Relaxed structures: Li2IrReO6

One point defect at a time was put into Li2IrReO6: Ir-on-Li antisite (site 1 of 2); Li interstitial; O interstitial. The perfect cell has 40 atoms. Its lattice was held, and the atoms relaxed.

A neutral Ir-on-Li antisite (site 1 of 2) in Li2IrReO6 (R3), 40-atom cell, relaxed in PBEsol (VASP):
{"group": "R3", "cell": {"a": 10.125, "c": 13.317}, "sites": [["Ir", "3a", 0, 0, 0.3096], ["Ir", "3a", 0, 0, 0.5077], ["Ir", "9b", 0.1646, 0.8312, 0.8315], ["Li", "3a", 0, 0, 0.7936], ["Li", "9b", 0.0053, 0.5043, 0.7833], ["Li", "9b", 0.1673, 0.8233, 0.6201], ["O", "9b", 0.0055, 0.182, 0.2451], ["O", "9b", 0.0091, 0.8481, 0.4084], ["O", "9b", 0.0119, 0.6533, 0.9125], ["O", "9b", 0.0164, 0.3449, 0.4137], ["O", "9b", 0.0171, 0.1615, 0.9146], ["O", "9b", 0.1534, 0.6714, 0.4138], ["O", "9b", 0.166, 0.1484, 0.0755], ["O", "9b", 0.1679, 0.0087, 0.5868], ["Re", "3a", 0, 0, 0.9986], ["Re", "9b", 0.1697, 0.3435, 0.3323]]}

A neutral Li interstitial in Li2IrReO6 (R3), 40-atom cell, spin-polarized, relaxed in PBEsol (VASP):
{"group": "R3", "cell": {"a": 10.125, "c": 13.317}, "sites": [["Ir", "3a", 0, 0, 0.0161], ["Ir", "9b", 0.1683, 0.3382, 0.3384], ["Li", "3a", 0, 0, 0.2724], ["Li", "3a", 0, 0, 0.6812], ["Li", "3a", 0, 0, 0.8337], ["Li", "9b", 0.0012, 0.5036, 0.2932], ["Li", "9b", 0.1635, 0.8291, 0.1272], ["O", "9b", 0.0051, 0.691, 0.7573], ["O", "9b", 0.0078, 0.1762, 0.7563], ["O", "9b", 0.0145, 0.1631, 0.418], ["O", "9b", 0.0147, 0.3444, 0.919], ["O", "9b", 0.0196, 0.8512, 0.9262], ["O", "9b", 0.1463, 0.6677, 0.9192], ["O", "9b", 0.1602, 0.1462, 0.5821], ["O", "9b", 0.1749, 0.0194, 0.0955], ["Re", "3a", 0, 0, 0.4937], ["Re", "9b", 0.0034, 0.5022, 0.5094]]}

A neutral O interstitial in Li2IrReO6 (R3), 40-atom cell, relaxed in PBEsol (VASP):
41
Lattice="-5.0627 2.923 -4.4391 5.0627 2.923 -4.4391 0 -5.846 -4.4391" pbc="T T T"
Li -0.096 0.112 -10.09
O -0.86 -1.67 -9.994
O 1.819 0.011 -9.983
O -0.963 1.929 -9.817
Li -2.582 -1.559 -8.346
Li 2.539 -1.437 -8.206
Li -0.174 2.885 -8.032
O -1.594 0.084 -7.924
O 0.909 4.545 -7.878
O -1.53 -3.117 -7.805
O -4.443 -1.544 -7.845
O 0.66 -1.545 -7.819
O 3.395 0.213 -7.806
O 0.954 1.315 -7.839
O -2.034 2.527 -7.42
O 3.716 -2.7 -7.229
Ir -0.009 -0.032 -6.702
Ir 2.487 4.366 -6.711
Li 2.611 1.421 -5.981
Li -0.002 -3.005 -5.914
Li -2.553 1.569 -5.737
O 1.912 -2.944 -5.6
O -0.991 -1.355 -5.581
O -3.425 -0.167 -5.607
O 1.618 -0.245 -5.57
O 1.56 3.035 -5.55
O -0.611 1.434 -5.519
O -1.068 -4.562 -5.405
O -3.431 3.251 -5.44
Re -2.542 -1.457 -4.518
Re 2.526 -1.484 -4.482
Re 0.002 2.878 -4.481
Re 4.894 2.854 -4.372
O 3.449 1.537 -4.18
O 0.898 -1.76 -3.602
O -1.922 -0.024 -3.438
O 0.895 1.606 -3.351
Li -0.002 -0.077 -3.131
Ir 0.022 -2.924 -2.312
Ir 2.601 1.479 -2.323
O -0.376 -1.14 -1.533
